Relaxed structures: Pb3S2Te

One point defect at a time was put into Pb3S2Te: Te vacancy; Pb vacancy (next to 5 S and 1 Te); Pb vacancy (next to 3 S and 3 Te). The perfect cell has 24 atoms. Its lattice was held, and the atoms relaxed.

Pb3S2Te (P-1), relaxed in r2SCAN:
{"group": "P-1", "cell": {"a": 4.352, "b": 7.502, "c": 11.551, "alpha": 108.57, "beta": 100.86, "gamma": 90.0}, "sites": [["Pb", "2i", 0.0784, 0.921, 0.1571], ["Pb", "2i", 0.2593, 0.73, 0.5181], ["Pb", "2i", 0.4234, 0.5961, 0.8463], ["S", "1c", 0, 0.5, 0], ["S", "1d", 0.5, 0, 0], ["S", "2i", 0.1578, 0.3219, 0.3154], ["Te", "2i", 0.3306, 0.1675, 0.6611]]}

Pb3S2Te (P-1), relaxed in PBEsol:
{"group": "P-1", "cell": {"a": 4.298, "b": 7.41, "c": 11.391, "alpha": 108.74, "beta": 100.87, "gamma": 90.0}, "sites": [["Pb", "2i", 0.0778, 0.9192, 0.1561], ["Pb", "2i", 0.2579, 0.7249, 0.5155], ["Pb", "2i", 0.4229, 0.5953, 0.8454], ["S", "1c", 0, 0.5, 0], ["S", "1d", 0.5, 0, 0], ["S", "2i", 0.1578, 0.324, 0.3156], ["Te", "2i", 0.3303, 0.1662, 0.6601]]}

A neutral Te vacancy in Pb3S2Te (P-1), 24-atom cell, relaxed in r2SCAN:
23
Lattice="-2.5248 4.352 7.0647 2.5248 4.352 -7.0647 -8.8672 -2.176 -7.0754" pbc="T T T"
S -7.56 2.124 -10.541
Pb -6.52 -0.011 -8.898
Pb -6.55 4.166 -8.843
Pb -2.601 2.195 -8.582
S -5.242 2.295 -7.178
S -8.836 0.038 -7.079
S -8.904 4.362 -6.952
S -1.008 4.475 -7.014
Pb -3.984 4.471 -5.623
Pb -7.769 2.218 -5.401
Pb -7.712 6.483 -5.39
S -10.061 2.315 -3.619
Te -6.22 4.361 -3.478
Te -2.56 6.567 -3.529
Te -6.232 0.056 -3.419
Pb -1.407 0.314 -1.725
Pb -4.473 2.169 -1.66
Pb -1.401 4.013 -1.742
S -7.751 2.168 0.067
S -3.499 4.296 0.089
Pb -6.503 4.156 1.525
Pb -2.321 6.422 1.706
Pb -2.431 2.157 1.811

A neutral Te vacancy in Pb3S2Te (P-1), 24-atom cell, relaxed in PBEsol:
23
Lattice="-2.4854 4.2978 6.9809 2.4854 4.2978 -6.9809 -8.7313 -2.1489 -6.9923" pbc="T T T"
S -7.503 2.115 -10.438
Pb -6.38 0.024 -8.745
Pb -6.439 4.247 -8.735
Pb -2.499 2.169 -8.443
S -5.181 2.171 -7.066
S -8.695 -0.005 -6.967
S -1.04 4.336 -6.921
Pb -3.848 4.383 -5.54
Pb -7.629 2.193 -5.342
Pb -7.562 6.413 -5.335
S -9.96 2.186 -3.518
Te -2.541 6.449 -3.489
Te -6.163 0.041 -3.409
Te -6.119 4.269 -3.433
Pb -1.306 0.228 -1.702
Pb -4.425 2.14 -1.68
Pb -1.323 4.06 -1.713
S -7.61 2.132 -0.002
S -0.098 6.467 0.044
S -3.546 4.265 0.083
Pb -6.364 4.196 1.456
Pb -2.351 6.428 1.742
Pb -2.37 2.161 1.79

A neutral Pb vacancy (next to 5 S and 1 Te) in Pb3S2Te (P-1), 24-atom cell, relaxed in r2SCAN:
23
Lattice="-2.5248 4.352 7.0647 2.5248 4.352 -7.0647 -8.8672 -2.176 -7.0754" pbc="T T T"
Pb -5.252 2.145 -12.445
Pb -6.423 -0.04 -8.826
S -1.059 4.454 -7.128
S -4.938 1.91 -6.993
Pb -3.899 4.324 -5.636
Pb -7.817 2.198 -5.318
Pb -4.23 0.018 -5.181
S 1.292 4.248 -3.761
S -10.063 2.321 -3.676
Te -2.534 6.514 -3.663
Te -2.582 2.229 -3.641
Te -6.269 4.397 -3.607
Te -6.614 -0.012 -3.365
Pb -1.188 4.393 -1.597
Pb -4.973 2.22 -1.459
Pb -4.994 6.42 -1.42
S 0.012 2.218 -0.107
S -3.599 4.3 -0.108
S -0.048 6.521 -0.069
S -7.521 2.505 0.062
Pb -2.334 6.504 1.749
Pb -2.338 2.064 1.796
Pb -3.694 4.308 5.407

A neutral Pb vacancy (next to 5 S and 1 Te) in Pb3S2Te (P-1), 24-atom cell, relaxed in PBEsol:
23
Lattice="-2.4854 4.2978 6.9809 2.4854 4.2978 -6.9809 -8.7313 -2.1489 -6.9923" pbc="T T T"
Pb -5.124 2.126 -12.317
Pb -6.339 0.004 -8.771
Pb -2.464 2.13 -8.429
S -8.679 0.005 -7.009
S -5.035 2.012 -6.985
S -1.113 4.365 -6.986
Pb -3.821 4.308 -5.597
Pb -4.025 0.02 -5.305
Pb -7.583 2.173 -5.342
S 1.246 4.131 -3.658
Te -2.51 2.218 -3.497
Te -6.151 4.323 -3.503
Te -2.489 6.41 -3.517
Te -6.413 -0.024 -3.322
Pb -1.123 4.331 -1.621
Pb -4.95 2.152 -1.471
S -7.487 2.314 0.015
S -3.588 4.208 -0.009
S -0.03 6.459 0.052
Pb -2.349 6.417 1.722
Pb -2.327 2.123 1.757
S -1.251 4.425 3.367
Pb -3.575 4.284 5.268

A neutral Pb vacancy (next to 3 S and 3 Te) in Pb3S2Te (P-1), 24-atom cell, relaxed in r2SCAN:
23
Lattice="-2.5248 4.352 7.0647 2.5248 4.352 -7.0647 -8.8672 -2.176 -7.0754" pbc="T T T"
Pb -5.218 2.156 -12.39
S -7.463 2.122 -10.591
Pb -6.495 -0.031 -8.886
Pb -6.469 4.219 -8.807
S -8.835 0.024 -7.154
S -5.386 2.286 -7.061
S -1.141 4.552 -7.009
Pb -3.876 4.313 -5.644
Pb -7.557 2.196 -5.272
Te -2.55 2.21 -3.624
Te -2.621 6.565 -3.6
Te -6.227 -0.044 -3.523
Te -6.243 4.46 -3.516
Pb -1.236 0.005 -1.666
Pb -5.009 2.14 -1.555
Pb -1.266 4.339 -1.597
S -7.61 2.163 -0.103
S -0.005 6.573 -0.052
S -3.497 4.229 0.106
Pb -6.387 4.311 1.454
Pb -2.541 2.111 1.722
Pb -2.425 6.378 1.743
S -1.357 4.531 3.606

A neutral Pb vacancy (next to 3 S and 3 Te) in Pb3S2Te (P-1), 24-atom cell, relaxed in PBEsol:
23
Lattice="-2.4854 4.2978 6.9809 2.4854 4.2978 -6.9809 -8.7313 -2.1489 -6.9923" pbc="T T T"
Pb -5.093 2.143 -12.299
S -7.417 2.093 -10.496
Pb -6.377 0.003 -8.766
Pb -6.353 4.246 -8.743
S -5.297 2.2 -6.995
S -1.096 4.432 -6.888
Pb -3.783 4.257 -5.603
Pb -7.439 2.155 -5.175
Te -2.539 2.163 -3.578
Te -6.099 -0.104 -3.453
Te -2.661 6.462 -3.539
Te -6.122 4.422 -3.428
Pb -1.212 -0.009 -1.648
Pb -1.212 4.306 -1.607
Pb -4.921 2.138 -1.525
S -7.586 2.127 -0.119
S -0.002 2.163 -0.026
S 0.002 6.453 -0.032
S -3.493 4.182 0.087
Pb -6.25 4.317 1.38
Pb -2.497 2.123 1.736
Pb -2.371 6.395 1.71
S -1.316 4.4 3.56
